NaLiNb2Se6 (R3)

NaLiNb2Se6 was built from NaLiNb2O6 (R3; itself made from LiNbO3 by substitution) by replacing O by Se.

We optimised the atoms and lattice with plane-wave PBE in VASP, keeping the symmetry. We then ran the hybrid HSE03 (VASP) on the result. For comparison we relaxed it with the machine-learned potential MACE-MPA-0+D3(BJ).

Computing times, on virtual CPUs of a shared server
Method | k-points | One run
PBE (VASP) | 5×5×5 | 3.9 min on 1 CPU
HSE03 (VASP) | 3×3×3 | 3.2 min on 12 CPUs
MACE-MPA-0+D3(BJ) | n/a | under 1 s on 1 CPU
One run is the wall time to compute the 10-atom cell from scratch, at fixed geometry with those k-points, plus any analysis of its bands, orbitals and charges, which differs between methods.

A machine-learned potential finds that this structure, once disturbed, distorts and gains at least 14 meV per atom. The HSE03 k-mesh misses a band edge, which was reached by a step of 0.08 eV along the PBE bands.

Property | Method and value
Band gap (eV) | PBE gives 0.55, HSE03 gives 0.88
Formation energy (eV/atom) | PBE gives −0.730, MACE-MPA-0+D3(BJ) gives −0.727
Volume per atom (Å³) | PBE gives 24.07, MACE-MPA-0+D3(BJ) gives 22.72
Harmonic-mean electron mass (m_e) | PBE gives 0.497
Harmonic-mean hole mass (m_e) | PBE gives 0.67
Highest TO phonon at Γ (cm⁻¹) | PBE gives 270, MACE-MPA-0+D3(BJ) gives 285

In PBE the gap is indirect; the valence edge is mainly Se p; the conduction edge is mainly Nb d.

At 0 K, PBE finds it unstable against strain.

data_NaLiNb2Se6
_symmetry_space_group_name_H-M 'R3'
_symmetry_Int_Tables_number 146
_cell_length_a 6.857
_cell_length_b 6.857
_cell_length_c 17.733
_cell_angle_alpha 90
_cell_angle_beta 90
_cell_angle_gamma 120
loop_
_atom_site_label
_atom_site_fract_x
_atom_site_fract_y
_atom_site_fract_z
Li1 0 0 0.2881
Se1 0.063 0.3392 0.0621
Se2 0.0038 0.6359 0.2314
Na1 0 0 0.7795
Nb1 0 0 0.9963
Nb2 0 0 0.4992